Relaxed structures: BaMn2As2

In BaMn2As2, every Mn atom was replaced by Co, Ni or Ru. Each began in the structure of BaMn2As2, and the atoms and the lattice relaxed within its symmetry.

BaMn2As2 (I4/mmm), spin-polarized, relaxed in LDA (GPAW):
{"group": "I4/mmm", "cell": {"a": 3.909, "c": 12.909}, "sites": [["As", "4e", 0, 0, 0.3555], ["Ba", "2a", 0, 0, 0], ["Mn", "4d", 0, 0.5, 0.25]]}

BaMn2As2 (I4/mmm), spin-polarized, relaxed in r2SCAN (VASP):
{"group": "I4/mmm", "cell": {"a": 4.165, "c": 13.472}, "sites": [["As", "4e", 0, 0, 0.3594], ["Ba", "2a", 0, 0, 0], ["Mn", "4d", 0, 0.5, 0.25]]}

BaCo2As2 (I4/mmm), relaxed in PBEsol (VASP):
{"group": "I4/mmm", "cell": {"a": 3.821, "c": 12.791}, "sites": [["As", "4e", 0, 0, 0.35], ["Ba", "2a", 0, 0, 0], ["Co", "4d", 0, 0.5, 0.25]]}

BaCo2As2 (I4/mmm), relaxed in LDA (GPAW):
{"group": "I4/mmm", "cell": {"a": 3.795, "c": 12.726}, "sites": [["As", "4e", 0, 0, 0.3497], ["Ba", "2a", 0, 0, 0], ["Co", "4d", 0, 0.5, 0.25]]}

BaCo2As2 (I4/mmm), relaxed in r2SCAN (VASP):
{"group": "I4/mmm", "cell": {"a": 3.845, "c": 13.027}, "sites": [["As", "4e", 0, 0, 0.348], ["Ba", "2a", 0, 0, 0], ["Co", "4d", 0, 0.5, 0.25]]}

BaNi2As2 (I4/mmm), relaxed in LDA (GPAW):
{"group": "I4/mmm", "cell": {"a": 4.025, "c": 11.637}, "sites": [["As", "4e", 0, 0, 0.3473], ["Ba", "2a", 0, 0, 0], ["Ni", "4d", 0, 0.5, 0.25]]}

BaNi2As2 (I4/mmm), relaxed in r2SCAN (VASP):
{"group": "I4/mmm", "cell": {"a": 4.094, "c": 11.978}, "sites": [["As", "4e", 0, 0, 0.3441], ["Ba", "2a", 0, 0, 0], ["Ni", "4d", 0, 0.5, 0.25]]}

BaRu2As2 (I4/mmm), relaxed in LDA (GPAW):
{"group": "I4/mmm", "cell": {"a": 4.115, "c": 12.005}, "sites": [["As", "4e", 0, 0, 0.3521], ["Ba", "2a", 0, 0, 0], ["Ru", "4d", 0, 0.5, 0.25]]}

BaRu2As2 (I4/mmm), held on the lattice of BaMn2As2, relaxed in PBEsol (VASP):
{"group": "I4/mmm", "cell": {"a": 4.01, "c": 13.019}, "sites": [["As", "4e", 0, 0, 0.3525], ["Ba", "2a", 0, 0, 0], ["Ru", "4d", 0, 0.5, 0.25]]}

BaRu2As2 (I4/mmm), held on the lattice of BaMn2As2, relaxed in LDA (GPAW):
{"group": "I4/mmm", "cell": {"a": 3.909, "c": 12.91}, "sites": [["As", "4e", 0, 0, 0.3557], ["Ba", "2a", 0, 0, 0], ["Ru", "4d", 0, 0.5, 0.25]]}
